Relaxed structures: WMoPt4

Films of WMoPt4 with (110) faces were cut to different thicknesses. Each has the bulk's composition, and bare surfaces. The in-plane lattice was held at the bulk's, and all atoms relaxed.

WMoPt4 (P4/mmm), relaxed in PBEsol:
{"group": "P4/mmm", "cell": {"a": 2.754, "c": 11.89}, "sites": [["Mo", "1d", 0.5, 0.5, 0.5], ["Pt", "2g", 0, 0, 0.3406], ["Pt", "2h", 0.5, 0.5, 0.1599], ["W", "1a", 0, 0, 0]]}

The (110) surface of WMoPt4 (P4/mmm), 3.9 Å film, relaxed in r2SCAN:
12
Lattice="11.9742 0 0 0 3.9126 0 0 0 14.9473" pbc="T T F"
Pt 1.885 0 6.504
Pt 10.089 0 6.504
Pt 4.055 1.956 6.527
Pt 7.919 1.956 6.527
W 0 1.956 6.633
Mo 5.987 0 6.667
W 0 0 8.314
Mo 5.987 1.956 8.28
Pt 4.055 0 8.42
Pt 7.919 0 8.42
Pt 1.885 1.956 8.443
Pt 10.089 1.956 8.443

The (110) surface of WMoPt4 (P4/mmm), 3.9 Å film, relaxed in PBEsol:
12
Lattice="11.8904 0 0 0 3.8946 0 0 0 14.9473" pbc="T T F"
Pt 1.894 0 6.522
Pt 9.997 0 6.522
Pt 4.018 1.947 6.539
Pt 7.872 1.947 6.539
W 0 1.947 6.633
Mo 5.945 0 6.664
W 0 0 8.315
Mo 5.945 1.947 8.283
Pt 4.018 0 8.409
Pt 7.872 0 8.409
Pt 1.894 1.947 8.426
Pt 9.997 1.947 8.426

The (110) surface of WMoPt4 (P4/mmm), 5.8 Å film, relaxed in r2SCAN:
18
Lattice="11.9742 0 0 0 3.9126 0 0 0 16.8945" pbc="T T F"
Pt 1.827 0 6.456
Pt 10.147 0 6.456
Pt 4.111 1.956 6.492
Pt 7.863 1.956 6.492
Mo 5.987 0 6.635
W 0 1.956 6.608
W 0 0 8.447
Pt 4.056 0 8.447
Pt 7.918 0 8.447
Pt 1.922 1.956 8.447
Mo 5.987 1.956 8.447
Pt 10.052 1.956 8.447
Mo 5.987 0 10.26
W 0 1.956 10.287
Pt 1.827 0 10.439
Pt 10.147 0 10.439
Pt 4.111 1.956 10.402
Pt 7.863 1.956 10.402

The (110) surface of WMoPt4 (P4/mmm), 5.8 Å film, relaxed in PBEsol:
18
Lattice="11.8904 0 0 0 3.8946 0 0 0 16.8945" pbc="T T F"
Pt 1.851 0 6.489
Pt 10.04 0 6.489
Pt 4.053 1.947 6.52
Pt 7.837 1.947 6.52
Mo 5.945 0 6.636
W 0 1.947 6.606
W 0 0 8.447
Pt 4.026 0 8.447
Pt 7.864 0 8.447
Pt 1.914 1.947 8.447
Mo 5.945 1.947 8.447
Pt 9.977 1.947 8.447
Mo 5.945 0 10.258
W 0 1.947 10.289
Pt 1.851 0 10.406
Pt 10.04 0 10.406
Pt 4.053 1.947 10.374
Pt 7.837 1.947 10.374

The (110) surface of WMoPt4 (P4/mmm), 7.8 Å film, relaxed in r2SCAN:
24
Lattice="11.9742 0 0 0 3.9126 0 0 0 18.8418" pbc="T T F"
Pt 1.918 0 6.511
Pt 10.056 0 6.511
Pt 3.979 1.956 6.543
Pt 7.995 1.956 6.543
Mo 5.987 0 6.613
W 0 1.956 6.572
W 0 0 8.318
Mo 5.987 1.956 8.262
Pt 4.079 0 8.458
Pt 7.895 0 8.458
Pt 1.904 1.956 8.462
Pt 10.071 1.956 8.462
Pt 1.904 0 10.38
Pt 10.071 0 10.38
Pt 4.079 1.956 10.384
Pt 7.895 1.956 10.384
W 0 1.956 10.524
Mo 5.987 0 10.58
Mo 5.987 1.956 12.229
W 0 0 12.27
Pt 3.979 0 12.299
Pt 7.995 0 12.299
Pt 1.918 1.956 12.331
Pt 10.056 1.956 12.331

The (110) surface of WMoPt4 (P4/mmm), 7.8 Å film, relaxed in PBEsol:
24
Lattice="11.8904 0 0 0 3.8946 0 0 0 18.8418" pbc="T T F"
Pt 1.92 0 6.532
Pt 9.971 0 6.532
Mo 5.945 0 6.629
W 0 1.947 6.583
Pt 3.957 1.947 6.561
Pt 7.934 1.947 6.561
W 0 0 8.338
Mo 5.945 1.947 8.296
Pt 4.043 0 8.462
Pt 7.847 0 8.462
Pt 1.898 1.947 8.464
Pt 9.993 1.947 8.464
Pt 1.898 0 10.378
Pt 9.993 0 10.378
Pt 4.043 1.947 10.38
Pt 7.847 1.947 10.38
Mo 5.945 0 10.545
W 0 1.947 10.504
Mo 5.945 1.947 12.213
W 0 0 12.259
Pt 3.957 0 12.28
Pt 7.934 0 12.28
Pt 1.92 1.947 12.309
Pt 9.971 1.947 12.309
